Relaxed structures: Al3In3P2N3Sb

Biaxial strain was applied to Al3In3P2N3Sb in the (100) plane. Positive strain is tensile. Indices refer to the conventional cell of the ordered crystal (Pmm2). The atoms and the rest of the lattice relaxed, so that the only stress is the imposed one.

Al3In3P2N3Sb (Pmm2), -0.5% biaxial strain in the (100) plane, relaxed in r2SCAN (VASP):
{"group": "Pmm2", "cell": {"a": 3.94, "b": 10.331, "c": 5.373}, "sites": [["Al", "1d", 0.5, 0.5, 0.8386], ["Al", "2h", 0.5, 0.1628, 0.7935], ["In", "1a", 0, 0, 0.1853], ["In", "2g", 0, 0.3153, 0.1746], ["N", "1c", 0.5, 0, 0.9727], ["N", "2h", 0.5, 0.3252, 0.973], ["P", "2g", 0, 0.1613, 0.5443], ["Sb", "1b", 0, 0.5, 0.5326]]}

Al3In3P2N3Sb (Pmm2), -0.5% biaxial strain in the (100) plane, relaxed in PBEsol (VASP):
{"group": "Pmm2", "cell": {"a": 3.949, "b": 10.275, "c": 5.353}, "sites": [["Al", "1d", 0.5, 0.5, 0.8411], ["Al", "2h", 0.5, 0.1628, 0.7936], ["In", "1a", 0, 0, 0.1813], ["In", "2g", 0, 0.3149, 0.1717], ["N", "1c", 0.5, 0, 0.9741], ["N", "2h", 0.5, 0.3251, 0.9746], ["P", "2g", 0, 0.1609, 0.5449], ["Sb", "1b", 0, 0.5, 0.5339]]}

Al3In3P2N3Sb (Pmm2), +0.5% biaxial strain in the (100) plane, relaxed in r2SCAN (VASP):
{"group": "Pmm2", "cell": {"a": 3.904, "b": 10.435, "c": 5.427}, "sites": [["Al", "1d", 0.5, 0.5, 0.8389], ["Al", "2h", 0.5, 0.1627, 0.7937], ["In", "1a", 0, 0, 0.1885], ["In", "2g", 0, 0.3159, 0.1779], ["N", "1c", 0.5, 0, 0.9714], ["N", "2h", 0.5, 0.325, 0.9717], ["P", "2g", 0, 0.1615, 0.5418], ["Sb", "1b", 0, 0.5, 0.5311]]}

Al3In3P2N3Sb (Pmm2), +0.5% biaxial strain in the (100) plane, relaxed in PBEsol (VASP):
{"group": "Pmm2", "cell": {"a": 3.909, "b": 10.378, "c": 5.407}, "sites": [["Al", "1d", 0.5, 0.5, 0.8419], ["Al", "2h", 0.5, 0.1627, 0.7938], ["In", "1a", 0, 0, 0.1847], ["In", "2g", 0, 0.3155, 0.1756], ["N", "1c", 0.5, 0, 0.9725], ["N", "2h", 0.5, 0.3249, 0.9731], ["P", "2g", 0, 0.1609, 0.5417], ["Sb", "1b", 0, 0.5, 0.5324]]}

Al3In3P2N3Sb (Pmm2), +1% biaxial strain in the (100) plane, relaxed in r2SCAN (VASP):
{"group": "Pmm2", "cell": {"a": 3.885, "b": 10.487, "c": 5.454}, "sites": [["Al", "1d", 0.5, 0.5, 0.839], ["Al", "2h", 0.5, 0.1627, 0.7937], ["In", "1a", 0, 0, 0.1903], ["In", "2g", 0, 0.3161, 0.1797], ["N", "1c", 0.5, 0, 0.9709], ["N", "2h", 0.5, 0.3249, 0.971], ["P", "2g", 0, 0.1615, 0.5405], ["Sb", "1b", 0, 0.5, 0.5301]]}

Al3In3P2N3Sb (Pmm2), +1% biaxial strain in the (100) plane, relaxed in PBEsol (VASP):
{"group": "Pmm2", "cell": {"a": 3.891, "b": 10.43, "c": 5.434}, "sites": [["Al", "1d", 0.5, 0.5, 0.8424], ["Al", "2h", 0.5, 0.1627, 0.794], ["In", "1a", 0, 0, 0.1862], ["In", "2g", 0, 0.3157, 0.1771], ["N", "1c", 0.5, 0, 0.9718], ["N", "2h", 0.5, 0.3249, 0.9725], ["P", "2g", 0, 0.161, 0.5404], ["Sb", "1b", 0, 0.5, 0.5316]]}

Al3In3P2N3Sb (Pmm2), +1% biaxial strain in the (100) plane, other dimensions held, relaxed in r2SCAN (VASP):
{"group": "Pmm2", "cell": {"a": 3.923, "b": 10.487, "c": 5.454}, "sites": [["Al", "1d", 0.5, 0.5, 0.8384], ["Al", "2h", 0.5, 0.1628, 0.7939], ["In", "1a", 0, 0, 0.1891], ["In", "2g", 0, 0.3161, 0.1782], ["N", "1c", 0.5, 0, 0.9709], ["N", "2h", 0.5, 0.3251, 0.9714], ["P", "2g", 0, 0.1616, 0.5416], ["Sb", "1b", 0, 0.5, 0.5312]]}

Al3In3P2N3Sb (Pmm2), +1% biaxial strain in the (100) plane, other dimensions held, relaxed in PBEsol (VASP):
{"group": "Pmm2", "cell": {"a": 3.928, "b": 10.43, "c": 5.434}, "sites": [["Al", "1d", 0.5, 0.5, 0.8413], ["Al", "2h", 0.5, 0.1628, 0.7941], ["In", "1a", 0, 0, 0.1854], ["In", "2g", 0, 0.3157, 0.1759], ["N", "1c", 0.5, 0, 0.972], ["N", "2h", 0.5, 0.325, 0.9728], ["P", "2g", 0, 0.161, 0.5416], ["Sb", "1b", 0, 0.5, 0.5325]]}
